K2PtS2 (Cmc21)

K2PtS2 was modelled from Na2PtS2 (Cmc21) by replacing Na by K.

We optimised the atoms and lattice with plane-wave r2SCAN in our DFT code, keeping the symmetry. We then ran G0W0@HSE06 (VASP) on the result. For comparison we relaxed it with PBEsol (our DFT code).

Computing times, on virtual CPUs of a shared AMD EPYC server
Method | k-points | One run
r2SCAN (our DFT code) | 7×7×2 | 1.7 min on 1 CPU
PBEsol (our DFT code) | 7×7×2 | 53 s on 1 CPU
r2SCAN+SOC (our DFT code) | 7×7×2 | 1.8 min on 2 CPUs
TASK (GPAW) | 7×7×2 | not given
SCAN0 (VASP) | 4×4×1 | not given
HSE06 (VASP) | 4×4×1 | not given
G0W0@HSE06 (VASP) | 4×4×1 | not given
evGW0@PBEsol (VASP) | 4×4×1 | not given
One run is the wall time to compute the 10-atom cell from scratch, at fixed geometry with those k-points, plus any analysis of its bands, orbitals and charges, which differs between methods.

The G0W0@HSE06 gap is rough, as its basis and k-mesh aren't fully converged. Spin-orbit coupling is left out of the properties listed below, though the crystal holds Pt. The formation energy's elemental references include the S8 molecule.

The crystal is orthorhombic (Cmc21). Its primitive cell in POSCAR format:
K2PtS2
1.0
1.8126 -5.7856 0
1.8126 5.7856 0
0 0 11.8635
K S Pt
4 4 2
Direct
0.9245 0.0755 0.0066
0.0755 0.9245 0.5066
0.6715 0.3285 0.216
0.3285 0.6715 0.716
0.946 0.054 0.2706
0.054 0.946 0.7706
0.7958 0.2042 0.4836
0.2042 0.7958 0.9836
0.6296 0.3704 0.877
0.3704 0.6296 0.377

At 0 K, r2SCAN finds no imaginary vibration at the zone centre.

Property | r2SCAN | G0W0@HSE06 | PBEsol
Band gap (eV) | 1.54 | 3.17 | 1.23
Formation energy (eV/atom) | −1.118 | n/a | −0.962
Volume per atom (Å³) | 24.88 | n/a | 24.34
Mean static permittivity | 8.2 | n/a | 9.1
Bulk modulus (GPa) | n/a | n/a | 38
Harmonic-mean electron mass (m_e) | 0.747 | n/a | 0.708

In r2SCAN the gap is indirect; the valence edge is mainly S p and Pt d; the conduction edge is mainly Pt d and S p. The self-consistent evGW0@PBEsol in the program VASP gives a band gap of 2.75 eV.

A sample of this composition has been made, with a cell that fits Immm (quoted by Bronger et al., 1972).